Crystal record: Ti2WNbRu4 (Pmmm)

Ti2WNbRu4 was modelled from Ti2TaNbRu4 (Pmmm; itself made from NbRu by substitution) by replacing Ta by W.

How was it computed?
Structure relaxed by PBE in our DFT code. Relaxed separately: the machine-learned potential PET-MAD-S 1.6, r2SCAN (our DFT code) and AM05 (VASP).

Computing times, on virtual CPUs of a shared Intel Xeon (Granite Rapids) server
Method | k-points | One run
PBE (our DFT code) | 11×6×6 | 3 min on 1 CPU
AM05 (VASP) | 11×6×6 | not given
r2SCAN (our DFT code) | 11×6×6 | 2.1 min on 6 CPUs
PET-MAD-S 1.6 | n/a | under 1 s on 1 CPU
One run is the wall time to compute the 8-atom cell from scratch, at fixed geometry with those k-points, plus any analysis of its bands, orbitals and charges, which differs between methods.

The density of states is a broadened average over interpolated bands, and can be 20% or more from the value at the Fermi level itself. PBE: This metal's phonons change too much with the k-mesh or smearing to give.

Where are the atoms?
The crystal is orthorhombic, Pmmm (No. 47), with a = 3.033 Å, b = 6.070 Å, c = 6.526 Å. Its sites are Ti 1a (0, 0, 0), 1e (0, 1/2, 0); Nb 1c (0, 0, 1/2); Ru 4v (1/2, 0.252, 0.234); W 1g (0, 1/2, 1/2).

What is known of its stability?
At 0 K, PBE finds no imaginary vibration at the zone centre, though PET-MAD-S 1.6 finds it unstable, with imaginary vibration at the zone centre (down to 29i cm⁻¹).

What does the calculation predict?
Formation energy (eV/atom): PBE gives −0.369, PET-MAD-S 1.6 gives −0.433, r2SCAN gives −0.421
Volume per atom (Å³): PBE gives 15.02, PET-MAD-S 1.6 gives 14.94, r2SCAN gives 14.79, AM05 gives 14.45
Bulk modulus (GPa): PBE gives 240, PET-MAD-S 1.6 gives 194
Density of states at E_F (states/eV per atom): PBE gives 0.87, r2SCAN gives 0.78, AM05 gives 0.83
Shear modulus (GPa): PBE gives 94, PET-MAD-S 1.6 gives 72

It has no band gap in PBE.